Relaxed structures: PbZnS2

Hydrostatic pressure was applied to PbZnS2. The atoms and the lattice relaxed at each pressure.

PbZnS2 (R-3m), at 2 GPa, relaxed in PBE (Quantum ESPRESSO):
{"group": "R-3m", "cell": {"a": 3.853, "c": 19.406}, "sites": [["Pb", "3a", 0, 0, 0], ["S", "6c", 0, 0, 0.235], ["Zn", "3b", 0, 0, 0.5]]}

PbZnS2 (R-3m), at 4 GPa, relaxed in PBE (Quantum ESPRESSO):
{"group": "R-3m", "cell": {"a": 3.818, "c": 19.277}, "sites": [["Pb", "3a", 0, 0, 0], ["S", "6c", 0, 0, 0.2349], ["Zn", "3b", 0, 0, 0.5]]}

PbZnS2 (R-3m), at 6 GPa, relaxed in PBE (Quantum ESPRESSO):
{"group": "R-3m", "cell": {"a": 3.786, "c": 19.163}, "sites": [["Pb", "3a", 0, 0, 0], ["S", "6c", 0, 0, 0.2348], ["Zn", "3b", 0, 0, 0.5]]}
